NbZrSi2O8 (I-4)

This crystal was derived from HfZrSi2O8 (I-4; itself made from ZrSiO4 by substitution) by replacing Hf by Nb.

How was it computed?
We optimised the atoms and lattice with plane-wave PBE in VASP, keeping the symmetry. For comparison we relaxed it with the machine-learned potential MACE-MPA-0.

Computing times, on virtual CPUs of a shared server
Method | k-points | One run
PBE (VASP) | 8×8×8 | 4.4 min on 2 CPUs
r2SCAN+rVV10 (VASP) | 8×8×8 | 7.3 min on 6 CPUs
MACE-MPA-0 | n/a | under 1 s on 1 CPU
One run is the wall time to compute the 12-atom cell from scratch, at fixed geometry with those k-points, plus any analysis of its bands, orbitals and charges, which differs between methods.

The density of states is a broadened average over interpolated bands, and can be 20% or more from the value at the Fermi level itself. The orbitals' densities at the program's own Fermi level add up to more than the PBE density of states. Two such values in three are over 10% too low, and some by half.

What does the calculation predict?
Property | Method and value
Formation energy (eV/atom) | PBE gives −2.752, MACE-MPA-0 gives −2.925
Volume per atom (Å³) | PBE gives 9.83, MACE-MPA-0 gives 9.97
Bulk modulus (GPa) | MACE-MPA-0 gives 220
Density of states within 0.4 eV of E_F (states/eV per atom) | PBE gives 0.24

It has no band gap in PBE, and the states at the Fermi level are mainly Nb d.

What is known of its stability?
At 0 K, MACE-MPA-0 finds no imaginary vibration in a supercell of 48 atoms.

Where are the atoms?
The crystal is tetragonal (I-4). Its primitive cell in extended XYZ format, in Å:
12
Lattice="4.7671 0 0 0 -4.7671 0 -2.3836 2.3836 -5.191" pbc="T T T"
O -1.144 0.746 -3.421
O 4.048 -3.513 -0.836
O 0.719 -1.254 -0.836
O 1.144 -0.746 -3.421
O -1.13 -1.665 -4.355
O 1.637 -3.528 -1.77
O 3.13 -1.239 -1.77
O 1.13 1.665 -4.355
Si 0 0 0
Si 2.384 0 -2.596
Zr 2.384 -2.384 0
Nb 0 -2.384 -2.596